CuMnAsO4 (Pnma)

The starting structure is that of LiFeAsO4 (Pnma), with Fe replaced by Mn, and Li replaced by Cu.

Method
VASP relaxed the atoms and the lattice in PBE+U, with PBE PAW potentials (O, Mn_pv, Cu, As), a 520 eV cutoff, Gaussian smearing of 0.05 eV, U = 3.9 eV on Mn d and 2×4×5 k-points along the computed cell's own vectors. r2SCAN was run once at that geometry, with no U, from the same starting spins. The spins are collinear and spin–orbit coupling is left out, so no moment has an orbital part. An atom's moment is the part within a sphere round it, so the atoms' moments needn't add up to the cell's. In a test, such moments on V to Ni lay typically 0.2 to 0.4 μB from measured ordered moments. In a test, a search of spin orders like the one below ended with antiparallel spins for three in four known antiferromagnets, and with parallel ones for seven in eight ferromagnets.

Computing times, on virtual CPUs of a shared Intel Xeon server
Method | k-points | Work | Runs | Total CPU time
PBE+U (VASP) | 2×4×5 | 1 cell of 28 atoms, relaxed | 8 | 5.7 h
r2SCAN (VASP) | 2×4×5 | 1 cell of 28 atoms, fixed geometry | 1 | 58 min
A total includes any relaxation, mostly from another method's geometry, and further runs for band edges, spin states, other properties or references, whose cells and meshes can differ.

A machine-learned potential finds that the relaxed structure, once disturbed, distorts and gains about 17 meV per atom or more. In a metal, r2SCAN tends to overstate moments. The PBE+U formation energy is against the pure elements, each relaxed by the same method but with no U on Mn. It includes the fitted corrections of Wang et al. (2021) that the Materials Project uses: −0.687 eV for each O and −1.668 eV for each Mn. In a test on known compounds, such values lay typically 0.05 eV per atom from measured enthalpies, and over 0.18 in one case of ten. It doesn't show whether the crystal is stable against other compounds.

Structure
The crystal is orthorhombic (Pnma). Its 28-atom cell in JSON:
{"lattice_angstrom": [[11.1706, 0.0, 0.0], [0.0, 6.2576, 0.0], [0.0, 0.0, 5.1626]], "species": ["O", "O", "O", "O", "O", "O", "O", "O", "O", "O", "O", "O", "O", "O", "O", "O", "Mn", "Mn", "Mn", "Mn", "Cu", "Cu", "Cu", "Cu", "As", "As", "As", "As"], "fractional": [[0.0923, 0.25, 0.8058], [0.4077, 0.75, 0.3058], [0.9077, 0.75, 0.1942], [0.5923, 0.25, 0.6942], [0.4614, 0.25, 0.1882], [0.0386, 0.75, 0.6882], [0.5386, 0.75, 0.8118], [0.9614, 0.25, 0.3118], [0.1809, 0.039, 0.3316], [0.3191, 0.961, 0.8316], [0.8191, 0.539, 0.6684], [0.6809, 0.461, 0.1684], [0.8191, 0.961, 0.6684], [0.6809, 0.039, 0.1684], [0.1809, 0.461, 0.3316], [0.3191, 0.539, 0.8316], [0.2219, 0.75, 0.5335], [0.7219, 0.75, 0.9665], [0.2781, 0.25, 0.0335], [0.7781, 0.25, 0.4665], [0.0, 0.0, 0.0], [0.5, 0.0, 0.5], [0.0, 0.5, 0.0], [0.5, 0.5, 0.5], [0.1004, 0.25, 0.4657], [0.3996, 0.75, 0.9657], [0.8996, 0.75, 0.5343], [0.6004, 0.25, 0.0343]]}

Spin moments in μB, in the same order of atoms:
PBE+U: −0.01 0.01 0.01 −0.01 −0.01 0.01 0.01 −0.01 0.00 0.00 0.00 0.00 0.00 0.00 0.00 0.00 4.63 4.63 −4.63 −4.63 0.00 0.00 0.00 0.00 0.00 0.00 0.00 0.00
r2SCAN: −0.02 0.02 0.02 −0.02 −0.02 0.02 0.02 −0.02 0.00 0.00 0.00 0.00 0.00 0.00 0.00 0.00 4.55 4.55 −4.55 −4.55 0.00 0.00 0.00 0.00 0.00 0.00 0.00 0.00

Results
Net spin moment of the 28-atom cell: PBE+U gives 0.00 μB, r2SCAN gives 0.00 μB
Formation energy: PBE+U gives −1.541 eV/atom
Volume: PBE+U gives 12.89 Å³ per atom

In PBE+U the state given has antiparallel spins that cancel, and no gap or one of under 0.1 eV. Its spins started with sizes of 5 μB on Mn. The crystal was first relaxed from a start with parallel spins, and two other patterns of signs were then tried at that geometry. The lower lay 12 meV per atom of Mn below the first state, so it was relaxed in its turn and is the one given. The first had parallel spins, with a net moment of 20.26 μB for this cell. An order that wasn't tried may lie lower. The relaxation kept the symmetry of the atoms and their starting spins. Any distortions of under 0.02 Å were then averaged out.